Computed properties of InSbSeTe2 (P21/m)

This crystal was derived from BiSbSeTe2 (P21/m; itself made from Sb2SeTe2 by substitution) by replacing Bi by In.

PBE+D3(BJ): plane-wave DFT (GPAW), gave the structure
PET-OMAD-S+D3(BJ): machine-learned potential, relaxed for itself

Computing times, on virtual CPUs of a shared server
Method | k-points | One run
PBE+D3(BJ) (GPAW) | 4×6×3 | 2.1 min on 4 CPUs
SCAN (VASP) | 4×6×3 | not given
PET-OMAD-S+D3(BJ) | n/a | under 1 s on 1 CPU
One run is the wall time to compute the 10-atom cell from scratch, at fixed geometry with those k-points, plus any analysis of its bands, orbitals and charges, which differs between methods.

The crystal is monoclinic, P21/m (No. 11), with a = 7.244 Å, b = 4.162 Å, c = 9.888 Å, β = 103.6°. Its sites are Se 2e (0.229, 3/4, 0.506); Sb 2e (0.348, 1/4, 0.312); Te 2e (0.965, 1/4, 0.146), 2e (0.468, 3/4, 0.143); In 2e (0.137, 1/4, 0.677). In has 3 Se at 2.84 to 2.85 and 3 Te at 2.93 to 2.99 Å; Sb has 3 Se at 3.09 to 3.17 and 3 Te at 2.87 to 2.93 Å.

Property | PBE+D3(BJ) | PET-OMAD-S+D3(BJ)
Formation energy (eV/atom) | −0.261 | −0.255
Volume per atom (Å³) | 28.97 | 27.28
Bulk modulus (GPa) | n/a | 48
Highest TO phonon at Γ (cm⁻¹) | n/a | 174

It has no band gap in PBE+D3(BJ).

At 0 K, local-orbital LDA in the program CP2K finds no imaginary vibration at the zone centre.